Relaxed structures: CuBiS2

One point defect at a time was put into CuBiS2: Cu vacancy; Bi vacancy. The perfect cell has 32 atoms. Its lattice was held, and the atoms relaxed.

CuBiS2 (Pnma), relaxed in PBEsol:
{"group": "Pnma", "cell": {"a": 6.165, "b": 3.879, "c": 14.178}, "sites": [["Bi", "4c", 0.2298, 0.25, 0.0602], ["Cu", "4c", 0.246, 0.25, 0.8297], ["S", "4c", 0.1193, 0.75, 0.1809], ["S", "4c", 0.1396, 0.25, 0.4017]]}

A neutral Cu vacancy in CuBiS2 (Pnma), 32-atom cell, relaxed in PBEsol:
31
Lattice="-6.1648 3.8792 0 6.1648 3.8792 0 0 -3.8792 -14.1776" pbc="T T T"
Bi -1.418 -0.951 -13.28
Bi -1.418 2.89 -13.28
S -3.961 -0.957 -12.765
S 2.204 -0.982 -12.765
Cu 1.446 0.97 -11.785
Cu -4.648 0.97 -11.678
S -0.802 0.97 -11.595
S 5.429 0.97 -11.585
S 2.331 0.97 -9.685
S -3.734 0.97 -9.627
Cu 4.579 0.97 -9.487
S -0.848 -1.005 -8.43
S -0.848 2.945 -8.43
Bi 1.672 -1.009 -7.988
Bi 1.672 2.949 -7.988
Bi -1.614 0.97 -6.321
Bi -1.591 4.849 -6.314
S 0.879 0.97 -5.649
S 0.907 4.849 -5.636
Cu -4.583 2.918 -4.653
Cu 1.582 2.901 -4.653
S -2.334 2.892 -4.57
S 3.831 2.927 -4.57
S -5.459 2.916 -2.562
S 0.705 2.903 -2.562
Cu -1.55 2.902 -2.452
Cu 4.615 2.917 -2.452
S -2.232 4.849 -1.433
S 3.92 4.849 -1.436
Bi 1.416 4.849 -0.862
Bi 1.416 0.97 -0.842

A neutral Bi vacancy in CuBiS2 (Pnma), 32-atom cell, relaxed in PBEsol:
31
Lattice="-6.1648 3.8792 0 6.1648 3.8792 0 0 -3.8792 -14.1776" pbc="T T T"
Bi -1.48 -0.985 -13.357
Bi -1.48 2.925 -13.357
S -3.963 -0.97 -12.736
S 2.202 -0.969 -12.736
Cu -4.577 0.97 -11.77
Cu 1.541 0.97 -11.816
S -0.714 0.97 -11.635
S 5.474 0.97 -11.639
S 2.362 0.97 -9.687
S -3.791 0.97 -9.647
Cu 4.618 0.97 -9.551
Cu -1.535 0.97 -9.54
S -0.859 -0.973 -8.505
S -0.859 2.913 -8.505
Bi 1.667 -0.959 -7.957
Bi 1.667 2.899 -7.957
Bi -1.653 0.97 -6.2
Bi -1.64 4.849 -6.213
S 0.882 0.97 -5.664
S 0.894 4.849 -5.679
Cu -4.636 2.922 -4.575
Cu 1.529 2.897 -4.575
S -2.364 2.912 -4.499
S 3.801 2.907 -4.499
S -5.436 2.802 -2.521
S 0.729 3.017 -2.521
Cu -1.485 2.837 -2.384
Cu 4.68 2.982 -2.384
S -2.267 4.849 -1.482
S 3.972 4.849 -1.351
Bi 1.306 0.97 -1.048
